Relaxed structures: ScGe

Films of ScGe were cut with (001), (010), (100) or (110) faces. Each has the bulk's composition, and bare surfaces. The in-plane lattice was held at the bulk's, and all atoms relaxed.

The (001) surface of ScGe (Cmcm), 11.2 Å film, relaxed in PBEsol (GPAW):
12
Lattice="5.3834 0 0 -1.4642 3.6906 0 0 0 22.3551" pbc="T T F"
Ge -0.16 2.072 6.332
Sc 2.585 3.161 6.54
Sc 1.225 0.486 8.313
Ge 3.815 1.514 8.342
Ge 0.111 2.18 10.235
Sc 2.642 3.184 10.254
Sc 1.277 0.507 12.101
Ge 3.808 1.511 12.12
Ge 0.104 2.177 14.013
Sc 2.694 3.204 14.042
Sc 1.334 0.529 15.815
Ge 4.079 1.618 16.023

The (010) surface of ScGe (Cmcm), 10.0 Å film, relaxed in PBEsol (GPAW):
8
Lattice="3.742 0 0 0 3.9704 0 0 0 20.7368" pbc="T T F"
Sc 0.936 1.985 6.628
Ge 2.807 0 6.865
Ge 0.936 0 8.768
Sc 2.807 1.985 9.225
Sc 0.936 0 11.512
Ge 2.807 1.985 11.969
Ge 0.936 1.985 13.872
Sc 2.807 0 14.109

The (110) surface of ScGe (Cmcm), 11.1 Å film, relaxed in PBEsol (GPAW):
12
Lattice="3.742 0 0 0 5.3834 0 0 0 23.064" pbc="T T F"
Sc 2.807 1.291 6.792
Ge 2.807 3.93 7.262
Ge 0.936 0.064 8.231
Sc 0.936 2.633 9.16
Sc 2.807 5.187 10.193
Ge 2.807 2.361 11.188
Ge 0.936 4.013 11.876
Sc 0.936 1.187 12.871
Sc 2.807 3.742 13.904
Ge 2.807 0.927 14.833
Ge 0.936 2.444 15.802
Sc 0.936 5.083 16.272
